Relaxed structures from a DFT study of Cu on In's site in InN (P63mc)

They can include metastable forms and reference structures, such as a clean host or a free molecule. Learned potentials proposed many of the starting structures, and made any amorphous part.

A periodic cell (CuIn35N36, charge +2), relaxed in HSE06:
72
Lattice="10.6423 0 0 5.3212 9.2165 0 0 0 11.4437" pbc="T T T"
N 11.051 1.863 0.93
N 10.757 1.972 2.026
N 3.569 2.03 2.085
N 7.104 2.057 2.115
N 5.329 5.113 2.132
N 8.861 5.107 2.115
N 12.444 5.092 2.12
N 7.121 8.186 2.07
N 10.676 8.171 2.129
N 14.228 8.181 2.119
In 5.341 1.01 2.804
In 3.576 4.074 2.83
In 7.09 4.097 2.838
In 12.453 7.147 2.81
In 5.357 7.153 2.821
In 8.887 7.158 2.799
In 2.123 0.82 3.001
In 8.586 0.853 2.959
In 10.646 4.436 2.959
N 5.345 1.014 4.971
N 8.894 1.014 5.024
N 3.576 4.073 4.991
N 7.115 4.089 4.993
N 10.666 4.089 5.025
N 5.36 7.161 4.982
N 8.893 7.161 4.966
N 12.451 7.154 4.973
N 1.819 1.001 5.054
In 10.68 2.034 5.711
In 3.605 2.053 5.743
In 7.094 2.059 5.712
In 5.342 5.114 5.691
In 8.861 5.125 5.713
In 12.477 5.12 5.713
In 7.122 8.144 5.74
In 14.228 8.148 5.708
In 10.673 8.179 5.675
N 10.673 8.17 7.84
N 3.567 2.022 7.892
N 7.105 2.038 7.855
N 10.691 2.018 7.875
N 5.335 5.106 7.858
N 8.877 5.111 7.854
N 12.452 5.107 7.857
N 7.123 8.176 7.887
N 14.218 8.159 7.852
In 5.35 0.989 8.55
In 8.874 0.989 8.509
In 7.106 4.085 8.547
In 10.667 4.105 8.516
In 1.811 0.991 8.613
In 3.571 4.079 8.556
In 5.345 7.147 8.559
In 8.909 7.154 8.553
In 12.441 7.152 8.553
N 5.328 0.993 10.719
N 8.817 0.988 10.666
N 3.555 4.035 10.732
N 7.088 4.094 10.717
N 10.636 4.172 10.674
N 12.465 7.142 10.726
N 5.376 7.188 10.733
N 8.895 7.177 10.72
Cu 10.051 2.392 10.882
In 3.521 1.964 11.336
In 7.152 8.277 11.321
In 7.086 2.044 11.369
In 5.33 5.116 11.404
In 8.856 5.136 11.372
In 12.423 5.083 11.373
In 10.686 8.163 11.391
In 14.229 8.204 11.374

A periodic cell (CuIn35N36, charge +1, net moment 3 μB), relaxed in HSE06:
72
Lattice="10.6423 0 0 5.3212 9.2165 0 0 0 11.4437" pbc="T T T"
In 3.542 2.083 0.002
In 7.115 2.081 0.001
In 12.44 5.096 -0.001
In 10.648 8.195 0.002
In 14.226 8.194 -0.001
N 10.646 2.041 1.977
N 3.557 2.053 2.156
N 7.091 2.053 2.155
N 5.325 5.119 2.164
N 8.866 5.119 2.152
N 12.428 5.119 2.154
N 7.098 8.183 2.153
N 10.647 8.19 2.168
N 14.195 8.182 2.155
In 1.782 1.019 2.794
In 8.865 1.019 2.798
In 10.645 4.096 2.796
In 5.324 1.021 2.86
In 3.554 4.097 2.864
In 7.096 4.098 2.863
In 5.326 7.165 2.861
In 8.873 7.165 2.856
In 12.418 7.165 2.858
N 1.773 1.031 4.968
N 5.329 1.03 5.031
N 8.884 1.03 4.971
N 3.553 4.097 5.032
N 7.108 4.097 5.032
N 10.65 4.089 4.971
N 5.331 7.177 5.03
N 8.874 7.17 5.029
N 12.428 7.17 5.03
In 3.544 2.046 5.707
In 7.114 2.047 5.71
In 10.65 2.05 5.681
In 5.33 5.125 5.707
In 8.888 5.118 5.709
In 12.414 5.117 5.708
In 7.103 8.208 5.708
In 10.65 8.196 5.714
In 14.199 8.206 5.708
N 10.642 2.043 7.839
N 3.533 2.037 7.894
N 7.11 2.036 7.897
N 5.323 5.118 7.877
N 8.886 5.109 7.896
N 12.403 5.109 7.895
N 7.097 8.209 7.895
N 10.644 8.19 7.886
N 14.191 8.206 7.894
In 1.743 1.042 8.582
In 5.321 1.021 8.564
In 8.9 1.038 8.581
In 3.552 4.096 8.56
In 7.095 4.096 8.562
In 10.644 4.054 8.578
In 5.324 7.165 8.561
In 8.871 7.167 8.568
In 12.416 7.166 8.565
N 5.327 1.032 10.747
N 3.563 4.104 10.731
N 7.099 4.103 10.732
N 5.33 7.169 10.732
N 8.874 7.17 10.746
N 12.427 7.167 10.747
N 1.658 1.11 10.8
N 8.992 1.098 10.798
N 10.656 3.951 10.79
Cu 10.644 2.049 11.434
In 5.332 5.127 11.44
In 8.868 5.101 11.438
In 7.078 8.198 11.439

A periodic cell (CuIn35N36, net moment 2 μB), relaxed in HSE06:
72
Lattice="10.6423 0 0 5.3212 9.2165 0 0 0 11.4437" pbc="T T T"
N 10.641 2.068 2.006
N 3.551 2.048 2.152
N 7.093 2.055 2.156
N 5.315 5.116 2.163
N 8.855 5.131 2.16
N 12.42 5.127 2.158
N 7.094 8.182 2.155
N 10.645 8.193 2.161
N 14.196 8.192 2.156
In 1.76 1.027 2.782
In 5.323 1.025 2.847
In 8.883 1.038 2.793
In 10.634 4.095 2.793
In 3.541 4.093 2.854
In 7.092 4.1 2.857
In 5.322 7.164 2.854
In 8.87 7.172 2.853
In 12.42 7.172 2.85
N 1.772 1.03 4.968
N 5.33 1.032 5.022
N 8.887 1.035 4.978
N 3.547 4.096 5.027
N 7.102 4.099 5.029
N 10.647 4.095 4.978
N 5.328 7.171 5.025
N 8.877 7.173 5.026
N 12.428 7.172 5.026
In 3.543 2.044 5.706
In 7.114 2.048 5.708
In 10.655 2.057 5.694
In 5.324 5.121 5.712
In 8.884 5.12 5.709
In 12.41 5.119 5.711
In 7.101 8.206 5.703
In 10.652 8.198 5.712
In 14.2 8.209 5.706
N 3.539 2.031 7.887
N 7.118 2.036 7.892
N 10.657 2.047 7.856
N 5.317 5.111 7.88
N 8.883 5.108 7.888
N 12.398 5.11 7.894
N 7.098 8.193 7.878
N 10.648 8.19 7.883
N 14.196 8.206 7.888
In 1.759 1.018 8.611
In 5.329 1.022 8.572
In 8.91 1.038 8.597
In 3.54 4.087 8.567
In 7.097 4.094 8.567
In 10.638 4.064 8.624
In 5.325 7.162 8.566
In 8.873 7.163 8.572
In 12.422 7.167 8.573
N 5.346 1.037 10.748
N 3.542 4.088 10.737
N 7.093 4.107 10.736
N 5.332 7.154 10.736
N 8.882 7.169 10.743
N 12.44 7.174 10.749
N 1.695 1.032 10.787
N 8.988 1.089 10.796
N 10.619 4.006 10.819
In 3.521 2.042 11.427
In 7.138 2.075 11.437
Cu 10.695 2.074 11.424
In 5.315 5.112 11.434
In 8.874 5.112 11.435
In 12.407 5.098 11.437
In 7.095 8.198 11.427
In 10.655 8.197 11.433
In 14.234 8.21 11.435

A periodic cell (CuIn35N36, charge -1, net moment 1 μB), relaxed in HSE06:
72
Lattice="10.6423 0 0 5.3212 9.2165 0 0 0 11.4437" pbc="T T T"
N 10.641 2.048 2.107
N 3.549 2.043 2.155
N 7.098 2.045 2.158
N 5.32 5.115 2.165
N 8.865 5.123 2.157
N 12.417 5.122 2.154
N 7.096 8.186 2.159
N 10.645 8.191 2.16
N 14.193 8.191 2.159
In 1.74 1.038 2.807
In 5.323 1.026 2.841
In 8.903 1.04 2.816
In 3.54 4.09 2.843
In 7.1 4.092 2.845
In 10.64 4.061 2.804
In 5.323 7.169 2.847
In 8.867 7.166 2.843
In 12.421 7.166 2.842
N 1.785 1.026 4.998
N 5.331 1.029 5.019
N 8.876 1.026 5.005
N 3.554 4.097 5.02
N 7.104 4.096 5.021
N 10.651 4.104 4.996
N 5.328 7.171 5.023
N 8.878 7.173 5.02
N 12.427 7.173 5.02
In 3.549 2.045 5.71
In 7.112 2.046 5.714
In 10.653 2.056 5.686
In 5.329 5.122 5.709
In 8.885 5.121 5.707
In 12.415 5.121 5.708
In 7.104 8.205 5.708
In 10.652 8.197 5.711
In 14.198 8.206 5.714
N 10.652 2.053 7.844
N 3.546 2.041 7.884
N 7.108 2.041 7.89
N 5.322 5.115 7.879
N 8.875 5.116 7.877
N 12.414 5.118 7.881
N 7.097 8.194 7.879
N 10.646 8.191 7.884
N 14.195 8.2 7.889
In 1.755 1.031 8.608
In 5.325 1.026 8.581
In 8.906 1.04 8.605
In 3.544 4.092 8.573
In 7.101 4.096 8.573
In 10.643 4.076 8.614
In 5.326 7.166 8.573
In 8.868 7.164 8.58
In 12.422 7.166 8.581
N 3.548 4.095 10.742
N 7.1 4.104 10.741
N 5.332 7.159 10.742
N 8.873 7.173 10.748
N 1.715 1.039 10.755
N 5.339 1.038 10.753
N 8.968 1.071 10.767
N 10.635 4.046 10.759
N 12.44 7.178 10.752
In 3.508 2.037 11.421
Cu 10.626 2.026 11.405
In 7.153 2.054 11.428
In 5.323 5.115 11.434
In 8.9 5.102 11.424
In 12.389 5.096 11.421
In 7.091 8.224 11.426
In 10.651 8.196 11.428
In 14.225 8.231 11.429

A periodic cell (CuIn35N36, charge +1, net moment 1 μB), relaxed in HSE06:
72
Lattice="10.6423 0 0 5.3212 9.2165 0 0 0 11.4437" pbc="T T T"
N 11.059 1.85 1.037
N 3.575 2.025 2.088
N 7.119 2.042 2.123
N 5.339 5.108 2.122
N 8.879 5.105 2.123
N 12.448 5.102 2.12
N 7.126 8.184 2.077
N 10.672 8.173 2.122
N 14.223 8.175 2.118
N 10.677 2.047 2.192
In 5.353 1.005 2.805
In 3.574 4.074 2.815
In 7.104 4.088 2.826
In 5.354 7.154 2.809
In 8.897 7.152 2.802
In 12.447 7.151 2.808
In 2.008 0.887 2.935
In 8.757 0.926 2.888
In 10.667 4.254 2.891
N 1.811 1.007 5.027
N 5.343 1.012 4.974
N 8.899 1.018 5.012
N 3.574 4.076 4.983
N 7.116 4.089 4.985
N 10.666 4.085 5.015
N 5.356 7.162 4.977
N 8.894 7.164 4.971
N 12.447 7.157 4.974
In 3.594 2.047 5.719
In 10.68 2.035 5.713
In 7.105 2.051 5.689
In 5.343 5.113 5.68
In 8.875 5.121 5.69
In 12.46 5.118 5.691
In 7.123 8.159 5.717
In 10.673 8.18 5.676
In 14.222 8.165 5.687
N 7.106 2.037 7.843
N 8.877 5.108 7.844
N 12.446 5.106 7.846
N 10.668 8.171 7.844
N 14.213 8.164 7.842
N 3.56 2.021 7.875
N 10.696 2.012 7.882
N 5.332 5.106 7.851
N 7.119 8.181 7.871
In 5.345 0.997 8.547
In 8.876 0.994 8.513
In 3.565 4.076 8.546
In 7.107 4.083 8.541
In 10.664 4.097 8.52
In 5.342 7.152 8.547
In 1.813 0.989 8.643
In 12.439 7.15 8.55
In 8.899 7.151 8.55
N 5.317 1.005 10.716
N 8.816 0.997 10.667
N 3.549 4.038 10.72
N 7.086 4.097 10.712
N 10.632 4.165 10.674
N 12.457 7.145 10.72
N 5.37 7.192 10.721
N 8.882 7.181 10.717
Cu 10.076 2.378 10.958
In 3.492 1.969 11.346
In 7.135 8.292 11.334
In 7.083 2.045 11.383
In 5.323 5.119 11.396
In 8.858 5.137 11.386
In 12.415 5.082 11.385
In 10.677 8.17 11.389
In 14.225 8.211 11.383

A periodic cell (CuIn35N36, charge -2), relaxed in HSE06:
72
Lattice="10.6423 0 0 5.3212 9.2165 0 0 0 11.4437" pbc="T T T"
Cu 10.684 2.045 0.018
N 3.554 2.047 2.162
N 7.093 2.046 2.157
N 10.646 2.033 2.151
N 5.324 5.12 2.164
N 8.871 5.115 2.152
N 12.421 5.118 2.155
N 7.098 8.185 2.162
N 10.645 8.189 2.155
N 14.189 8.184 2.16
In 1.746 1.039 2.812
In 5.324 1.024 2.837
In 8.902 1.038 2.806
In 10.646 4.049 2.799
In 3.544 4.093 2.841
In 7.105 4.09 2.838
In 5.322 7.173 2.846
In 8.868 7.159 2.832
In 12.419 7.161 2.836
N 1.792 1.022 5.009
N 5.328 1.026 5.016
N 8.868 1.022 5.005
N 3.557 4.099 5.018
N 7.102 4.098 5.015
N 10.651 4.104 4.998
N 5.329 7.172 5.023
N 8.877 7.172 5.012
N 12.422 7.171 5.015
In 3.55 2.047 5.715
In 7.109 2.046 5.71
In 10.65 2.05 5.682
In 5.331 5.123 5.711
In 8.886 5.12 5.705
In 12.415 5.119 5.707
In 7.106 8.204 5.716
In 10.649 8.195 5.714
In 14.194 8.205 5.713
N 10.642 2.048 7.839
N 3.547 2.048 7.881
N 7.098 2.048 7.875
N 5.323 5.123 7.88
N 8.87 5.118 7.87
N 12.418 5.119 7.873
N 7.096 8.197 7.883
N 10.644 8.191 7.884
N 14.19 8.195 7.88
In 1.748 1.042 8.626
In 5.323 1.028 8.587
In 8.89 1.039 8.625
In 3.545 4.096 8.576
In 7.101 4.094 8.574
In 10.643 4.072 8.616
In 5.321 7.174 8.58
In 8.865 7.163 8.59
In 12.421 7.163 8.59
N 8.884 1.037 10.748
N 3.563 4.105 10.744
N 7.099 4.102 10.741
N 10.656 4.076 10.739
N 5.328 7.172 10.747
N 1.77 1.046 10.754
N 5.326 1.036 10.751
N 8.866 7.168 10.753
N 12.432 7.166 10.754
In 3.516 2.042 11.422
In 7.145 2.038 11.417
In 5.333 5.128 11.431
In 8.916 5.085 11.411
In 12.388 5.088 11.413
In 7.092 8.248 11.423
In 10.649 8.194 11.415
In 14.207 8.248 11.42

A periodic cell (CuIn35N36, charge -4), relaxed in HSE06:
72
Lattice="10.6423 0 0 5.3212 9.2165 0 0 0 11.4437" pbc="T T T"
Cu 10.656 2.064 0.033
N 3.552 2.039 2.163
N 7.089 2.039 2.163
N 10.641 2.038 2.189
N 5.321 5.111 2.171
N 8.866 5.113 2.164
N 12.419 5.114 2.164
N 7.096 8.179 2.164
N 10.642 8.183 2.158
N 14.187 8.178 2.165
In 1.74 1.032 2.811
In 5.319 1.016 2.843
In 8.899 1.032 2.81
In 10.641 4.047 2.813
In 3.539 4.081 2.848
In 7.1 4.081 2.848
In 5.32 7.165 2.849
In 8.864 7.156 2.843
In 12.416 7.155 2.844
N 1.784 1.01 5.01
N 5.321 1.012 5.021
N 8.858 1.009 5.009
N 3.548 4.087 5.023
N 7.093 4.087 5.023
N 10.642 4.098 5.011
N 5.32 7.158 5.025
N 8.87 7.159 5.021
N 12.414 7.16 5.022
In 3.543 2.033 5.716
In 7.102 2.033 5.715
In 10.644 2.039 5.682
In 5.323 5.112 5.718
In 8.878 5.109 5.716
In 12.41 5.109 5.717
In 7.099 8.192 5.715
In 10.643 8.183 5.723
In 14.189 8.192 5.717
N 10.643 2.037 7.839
N 3.547 2.038 7.88
N 7.097 2.037 7.879
N 5.323 5.111 7.887
N 8.871 5.108 7.881
N 12.416 5.108 7.882
N 7.096 8.183 7.881
N 10.643 8.182 7.893
N 14.19 8.183 7.882
In 1.75 1.026 8.626
In 5.321 1.02 8.596
In 8.891 1.026 8.627
In 3.543 4.081 8.582
In 7.1 4.081 8.581
In 10.642 4.055 8.627
In 5.321 7.163 8.582
In 8.862 7.152 8.597
In 12.42 7.152 8.597
N 1.783 1.012 10.742
N 8.858 1.008 10.741
N 3.555 4.09 10.748
N 7.089 4.089 10.748
N 10.644 4.095 10.743
N 5.321 7.153 10.748
N 5.321 1.026 10.76
N 8.858 7.151 10.76
N 12.427 7.152 10.761
In 3.502 2.026 11.425
In 7.145 2.026 11.425
In 5.324 5.112 11.439
In 8.906 5.075 11.426
In 12.384 5.077 11.426
In 7.084 8.234 11.425
In 10.643 8.183 11.42
In 14.204 8.232 11.426

A periodic cell (CuIn35N36, charge +2), relaxed in DD-RSH-CAM:
72
Lattice="10.6423 0 0 5.3212 9.2165 0 0 0 11.4437" pbc="T T T"
N 11.072 1.865 0.905
N 10.782 1.966 1.98
N 3.574 2.032 2.092
N 7.106 2.057 2.116
N 5.332 5.112 2.131
N 8.86 5.109 2.117
N 12.448 5.089 2.12
N 7.12 8.183 2.076
N 10.677 8.17 2.131
N 14.233 8.179 2.119
In 5.344 1.007 2.807
In 3.579 4.075 2.834
In 7.091 4.096 2.841
In 5.358 7.149 2.826
In 12.456 7.146 2.807
In 8.889 7.159 2.801
In 2.132 0.815 3.008
In 8.585 0.849 2.961
In 10.647 4.445 2.964
N 5.346 1.011 4.973
N 8.894 1.014 5.028
N 3.578 4.074 4.995
N 7.117 4.088 4.995
N 10.666 4.091 5.03
N 5.36 7.159 4.987
N 8.897 7.163 4.969
N 12.451 7.154 4.971
N 1.819 1.001 5.061
In 10.678 2.036 5.711
In 3.608 2.053 5.742
In 7.093 2.061 5.715
In 5.346 5.112 5.696
In 8.859 5.127 5.716
In 12.479 5.121 5.714
In 7.123 8.142 5.741
In 14.228 8.146 5.71
In 10.677 8.178 5.682
N 10.673 8.167 7.848
N 3.565 2.021 7.893
N 7.101 2.037 7.856
N 10.683 2.021 7.874
N 5.336 5.103 7.863
N 8.873 5.113 7.857
N 12.454 5.106 7.857
N 7.12 8.174 7.888
N 14.218 8.154 7.852
In 8.867 0.984 8.507
In 10.667 4.11 8.514
In 1.802 0.995 8.591
In 5.347 0.989 8.553
In 3.571 4.077 8.559
In 7.107 4.082 8.554
In 5.343 7.145 8.562
In 12.442 7.149 8.558
In 8.906 7.154 8.559
N 5.326 0.992 10.722
N 8.804 0.977 10.66
N 3.553 4.032 10.734
N 7.088 4.094 10.725
N 10.639 4.188 10.668
N 12.466 7.142 10.73
N 5.379 7.189 10.736
N 8.893 7.179 10.726
Cu 9.991 2.426 10.813
In 3.524 1.964 11.342
In 7.152 8.279 11.327
In 7.086 2.04 11.37
In 5.325 5.117 11.403
In 8.861 5.137 11.374
In 12.423 5.083 11.373
In 10.687 8.162 11.393
In 14.232 8.203 11.373

A periodic cell (CuIn35N36, charge +1, net moment 3 μB), relaxed in DD-RSH-CAM:
72
Lattice="10.6423 0 0 5.3212 9.2165 0 0 0 11.4437" pbc="T T T"
Cu 10.767 1.993 0.047
In 7.081 2.094 0.019
In 8.842 5.138 0.01
In 12.457 5.121 0.012
In 14.214 8.165 0.007
N 10.65 2.043 2.03
N 3.556 2.049 2.155
N 7.093 2.054 2.169
N 5.325 5.119 2.163
N 8.868 5.12 2.165
N 12.425 5.119 2.165
N 7.099 8.188 2.156
N 10.647 8.191 2.163
N 14.195 8.186 2.163
In 1.782 1.022 2.815
In 8.881 1.029 2.809
In 10.645 4.083 2.814
In 5.323 1.02 2.859
In 3.556 4.093 2.861
In 7.095 4.102 2.866
In 5.329 7.165 2.859
In 8.874 7.17 2.857
In 12.416 7.168 2.859
N 1.781 1.027 4.987
N 5.329 1.027 5.028
N 8.882 1.028 4.988
N 3.556 4.096 5.03
N 7.105 4.101 5.032
N 10.651 4.093 4.993
N 5.333 7.171 5.027
N 8.876 7.173 5.028
N 12.425 7.171 5.029
In 3.551 2.048 5.712
In 7.109 2.049 5.698
In 10.655 2.046 5.678
In 5.329 5.124 5.715
In 8.883 5.122 5.7
In 12.421 5.119 5.698
In 7.102 8.202 5.712
In 10.65 8.196 5.715
In 14.201 8.198 5.697
N 10.651 2.032 7.849
N 3.539 2.038 7.89
N 7.103 2.041 7.884
N 5.322 5.115 7.884
N 8.879 5.112 7.888
N 12.41 5.109 7.887
N 7.097 8.201 7.89
N 10.644 8.187 7.888
N 14.192 8.19 7.879
In 8.889 1.026 8.53
In 10.643 4.059 8.526
In 1.765 1.027 8.595
In 5.323 1.02 8.562
In 3.55 4.09 8.566
In 7.095 4.094 8.565
In 5.325 7.164 8.564
In 8.869 7.167 8.568
In 12.416 7.164 8.561
N 5.33 1.032 10.742
N 8.841 1.014 10.732
N 3.562 4.1 10.737
N 7.097 4.109 10.736
N 10.647 4.123 10.734
N 5.333 7.17 10.737
N 8.872 7.18 10.742
N 12.422 7.169 10.741
N 1.702 1.079 10.785
In 3.535 2.065 11.438
In 5.328 5.128 11.438
In 7.087 8.211 11.436
In 10.646 8.198 11.44

A periodic cell (CuIn35N36, charge -1, net moment 1 μB), relaxed in DD-RSH-CAM:
72
Lattice="10.6423 0 0 5.3212 9.2165 0 0 0 11.4437" pbc="T T T"
N 10.641 2.049 2.105
N 3.551 2.045 2.156
N 7.097 2.045 2.159
N 5.322 5.117 2.164
N 8.867 5.122 2.158
N 12.419 5.122 2.156
N 7.097 8.188 2.159
N 10.645 8.191 2.16
N 14.191 8.19 2.16
In 1.744 1.039 2.808
In 5.323 1.026 2.842
In 8.901 1.04 2.816
In 3.543 4.091 2.842
In 7.101 4.092 2.844
In 10.643 4.064 2.806
In 5.323 7.17 2.845
In 8.867 7.166 2.842
In 12.421 7.166 2.843
N 1.785 1.028 4.998
N 5.331 1.029 5.021
N 8.877 1.027 5.005
N 3.555 4.098 5.02
N 7.105 4.097 5.021
N 10.652 4.103 4.997
N 5.329 7.173 5.022
N 8.878 7.173 5.02
N 12.427 7.173 5.021
In 3.549 2.047 5.709
In 7.112 2.046 5.713
In 10.653 2.055 5.691
In 5.33 5.123 5.708
In 8.886 5.12 5.707
In 12.417 5.12 5.708
In 7.104 8.206 5.708
In 10.651 8.197 5.712
In 14.198 8.206 5.713
N 3.545 2.042 7.883
N 7.105 2.041 7.888
N 10.648 2.05 7.851
N 5.323 5.117 7.879
N 8.876 5.115 7.879
N 12.414 5.116 7.88
N 7.097 8.195 7.88
N 10.645 8.19 7.884
N 14.193 8.198 7.887
In 1.757 1.032 8.609
In 5.323 1.025 8.58
In 8.896 1.036 8.61
In 3.546 4.093 8.572
In 7.101 4.095 8.572
In 10.645 4.076 8.613
In 5.325 7.167 8.573
In 8.867 7.164 8.579
In 12.42 7.164 8.58
N 3.555 4.098 10.742
N 7.102 4.102 10.742
N 5.332 7.163 10.742
N 8.871 7.171 10.748
N 1.726 1.047 10.758
N 5.336 1.036 10.752
N 8.948 1.061 10.767
N 10.646 4.049 10.762
N 12.436 7.175 10.751
In 3.515 2.039 11.42
In 7.146 2.047 11.425
Cu 10.617 2.022 11.402
In 5.328 5.119 11.432
In 8.902 5.102 11.423
In 12.396 5.099 11.42
In 7.093 8.227 11.424
In 10.65 8.195 11.427
In 14.217 8.23 11.427

A periodic cell (CuIn35N36, charge +1, net moment 1 μB), relaxed in DD-RSH-CAM:
72
Lattice="10.6423 0 0 5.3212 9.2165 0 0 0 11.4437" pbc="T T T"
N 11.078 1.832 1.088
N 3.576 2.021 2.099
N 7.122 2.039 2.121
N 5.338 5.107 2.118
N 8.883 5.103 2.119
N 12.441 5.099 2.118
N 7.128 8.181 2.09
N 10.671 8.174 2.121
N 14.221 8.179 2.116
N 10.705 2.025 2.254
In 5.355 1.004 2.807
In 3.571 4.074 2.812
In 7.106 4.087 2.819
In 8.899 7.15 2.804
In 12.446 7.15 2.803
In 5.351 7.154 2.807
In 1.981 0.901 2.944
In 8.783 0.941 2.885
In 10.665 4.218 2.885
N 5.348 1.011 4.974
N 8.901 1.019 5.018
N 3.575 4.079 4.981
N 7.116 4.09 4.981
N 10.667 4.083 5.02
N 5.355 7.16 4.975
N 8.898 7.163 4.971
N 12.447 7.158 4.97
N 1.817 1.004 5.051
In 3.599 2.049 5.712
In 10.681 2.034 5.721
In 7.106 2.051 5.682
In 5.344 5.113 5.676
In 8.875 5.121 5.682
In 12.461 5.119 5.682
In 7.124 8.154 5.711
In 10.675 8.18 5.673
In 14.221 8.163 5.68
N 7.097 2.039 7.838
N 8.871 5.117 7.838
N 12.45 5.111 7.84
N 10.665 8.173 7.844
N 14.211 8.159 7.838
N 3.56 2.027 7.869
N 10.683 2.021 7.905
N 5.332 5.107 7.851
N 7.114 8.18 7.866
In 5.338 1 8.542
In 8.858 0.984 8.496
In 3.565 4.078 8.545
In 7.106 4.084 8.536
In 10.664 4.121 8.499
In 5.34 7.152 8.545
In 8.893 7.157 8.546
In 12.437 7.152 8.547
In 1.816 0.989 8.614
N 5.308 1.007 10.712
N 8.819 1.007 10.657
N 3.546 4.042 10.72
N 7.098 4.092 10.712
N 10.624 4.16 10.658
N 12.451 7.149 10.719
N 5.366 7.194 10.721
N 8.876 7.191 10.715
Cu 10.127 2.352 10.969
In 3.493 1.978 11.362
In 7.069 2.037 11.384
In 5.324 5.119 11.394
In 12.41 5.085 11.384
In 8.861 5.155 11.384
In 10.671 8.175 11.391
In 14.221 8.213 11.384
In 7.127 8.285 11.352

A periodic cell (CuIn35N36, charge -2), relaxed in DD-RSH-CAM:
72
Lattice="10.6423 0 0 5.3212 9.2165 0 0 0 11.4437" pbc="T T T"
Cu 10.68 2.047 0.014
N 3.554 2.047 2.163
N 7.093 2.046 2.158
N 10.645 2.041 2.178
N 5.324 5.12 2.164
N 8.87 5.118 2.154
N 12.422 5.121 2.156
N 7.097 8.186 2.163
N 10.645 8.189 2.155
N 14.19 8.184 2.161
In 1.745 1.04 2.814
In 5.324 1.025 2.836
In 8.902 1.039 2.808
In 3.544 4.093 2.84
In 7.105 4.091 2.837
In 10.646 4.055 2.803
In 5.322 7.173 2.846
In 8.868 7.161 2.833
In 12.42 7.162 2.837
N 1.794 1.022 5.011
N 5.328 1.026 5.016
N 8.867 1.022 5.007
N 3.558 4.099 5.018
N 7.103 4.099 5.014
N 10.652 4.108 5.002
N 5.33 7.172 5.024
N 8.878 7.173 5.013
N 12.422 7.172 5.017
In 3.551 2.048 5.715
In 7.108 2.047 5.709
In 10.651 2.052 5.679
In 5.331 5.123 5.711
In 8.885 5.121 5.705
In 12.416 5.12 5.707
In 7.107 8.205 5.716
In 10.649 8.196 5.715
In 14.194 8.205 5.712
N 10.641 2.047 7.839
N 3.548 2.048 7.881
N 7.096 2.048 7.873
N 5.323 5.121 7.881
N 8.869 5.117 7.87
N 12.419 5.118 7.872
N 7.095 8.193 7.883
N 10.643 8.19 7.886
N 14.19 8.191 7.878
In 1.75 1.039 8.621
In 5.323 1.028 8.586
In 8.888 1.035 8.619
In 3.545 4.095 8.575
In 7.101 4.093 8.573
In 10.643 4.073 8.616
In 5.321 7.172 8.579
In 8.865 7.161 8.59
In 12.421 7.162 8.59
N 1.788 1.03 10.743
N 8.864 1.021 10.736
N 3.563 4.104 10.745
N 7.1 4.101 10.742
N 10.655 4.104 10.735
N 5.329 7.169 10.748
N 5.326 1.037 10.752
N 8.866 7.168 10.754
N 12.433 7.166 10.755
In 3.516 2.039 11.42
In 7.144 2.036 11.415
In 5.333 5.124 11.43
In 8.915 5.089 11.411
In 12.389 5.092 11.413
In 7.094 8.244 11.422
In 10.649 8.194 11.413
In 14.205 8.244 11.419

A periodic cell (CuIn35N36, charge -4), relaxed in DD-RSH-CAM:
72
Lattice="10.6423 0 0 5.3212 9.2165 0 0 0 11.4437" pbc="T T T"
Cu 10.656 2.061 0.026
N 3.553 2.039 2.164
N 7.088 2.039 2.164
N 10.641 2.038 2.206
N 5.321 5.111 2.171
N 8.865 5.114 2.165
N 12.419 5.114 2.165
N 7.096 8.178 2.165
N 10.642 8.183 2.158
N 14.186 8.177 2.166
In 1.741 1.031 2.813
In 5.319 1.015 2.844
In 8.897 1.031 2.813
In 10.641 4.049 2.815
In 3.539 4.081 2.847
In 7.1 4.081 2.847
In 5.32 7.165 2.848
In 8.864 7.155 2.844
In 12.416 7.155 2.845
N 1.785 1.01 5.012
N 5.321 1.012 5.022
N 8.858 1.008 5.011
N 3.549 4.088 5.023
N 7.094 4.087 5.023
N 10.643 4.1 5.013
N 5.32 7.158 5.025
N 8.87 7.16 5.022
N 12.414 7.16 5.023
In 3.544 2.034 5.715
In 7.102 2.034 5.714
In 10.644 2.039 5.68
In 5.323 5.112 5.718
In 8.878 5.109 5.716
In 12.411 5.109 5.716
In 7.099 8.192 5.715
In 10.643 8.184 5.723
In 14.189 8.192 5.717
N 10.643 2.037 7.84
N 3.548 2.038 7.879
N 7.095 2.038 7.878
N 5.322 5.11 7.888
N 8.869 5.108 7.88
N 12.417 5.108 7.881
N 7.095 8.182 7.88
N 10.642 8.182 7.895
N 14.19 8.182 7.882
In 1.752 1.024 8.623
In 5.32 1.019 8.595
In 8.889 1.025 8.623
In 3.543 4.081 8.581
In 7.099 4.08 8.581
In 10.642 4.057 8.623
In 5.321 7.163 8.581
In 8.862 7.152 8.596
In 12.42 7.152 8.596
N 1.8 1.003 10.736
N 8.843 1 10.735
N 3.555 4.09 10.749
N 7.089 4.089 10.749
N 10.644 4.112 10.738
N 5.322 7.154 10.75
N 5.322 1.027 10.76
N 8.859 7.151 10.761
N 12.427 7.152 10.761
In 3.506 2.025 11.424
In 7.141 2.025 11.424
In 5.324 5.113 11.439
In 8.905 5.079 11.426
In 12.385 5.08 11.426
In 7.087 8.231 11.425
In 10.643 8.183 11.419
In 14.202 8.229 11.426
